Relaxed structures: Pt3Al7

Biaxial strain was applied to Pt3Al7 in the (110) plane. Positive strain is tensile. The atoms and the rest of the lattice relaxed, so that the only stress is the imposed one.

Pt3Al7 (Im-3m), -1% biaxial strain in the (110) plane, relaxed in LDA (VASP):
{"group": "Fmmm", "cell": {"a": 8.595, "b": 12.155, "c": 12.415}, "sites": [["Al", "8f", 0.25, 0.25, 0.25], ["Al", "16m", 0, 0.1247, 0.3744], ["Al", "16n", 0.1635, 0, 0.1607], ["Al", "16o", 0.1605, 0.1623, 0], ["Pt", "8g", 0.1592, 0, 0.5], ["Pt", "16m", 0, 0.1707, 0.1704]]}

Pt3Al7 (Im-3m), -2% biaxial strain in the (110) plane, relaxed in LDA (VASP):
{"group": "Fmmm", "cell": {"a": 8.508, "b": 12.033, "c": 12.532}, "sites": [["Al", "8f", 0.25, 0.25, 0.25], ["Al", "16m", 0, 0.1244, 0.3739], ["Al", "16n", 0.1653, 0, 0.1603], ["Al", "16o", 0.1597, 0.1629, 0], ["Pt", "8g", 0.1596, 0, 0.5], ["Pt", "16m", 0, 0.1709, 0.1702]]}

Pt3Al7 (Im-3m), -3% biaxial strain in the (110) plane, relaxed in LDA (VASP):
{"group": "Fmmm", "cell": {"a": 8.421, "b": 11.91, "c": 12.642}, "sites": [["Al", "8f", 0.25, 0.25, 0.25], ["Al", "16m", 0, 0.124, 0.3734], ["Al", "16n", 0.1674, 0, 0.16], ["Al", "16o", 0.159, 0.1635, 0], ["Pt", "8g", 0.16, 0, 0.5], ["Pt", "16m", 0, 0.171, 0.17]]}

Pt3Al7 (Im-3m), -3% biaxial strain in the (110) plane, other dimensions held, relaxed in LDA (VASP):
{"group": "Fmmm", "cell": {"a": 8.421, "b": 11.91, "c": 12.278}, "sites": [["Al", "8f", 0.25, 0.25, 0.25], ["Al", "16m", 0, 0.1242, 0.3738], ["Al", "16n", 0.1652, 0, 0.1612], ["Al", "16o", 0.1604, 0.1632, 0], ["Pt", "8g", 0.1596, 0, 0.5], ["Pt", "16m", 0, 0.1706, 0.1702]]}
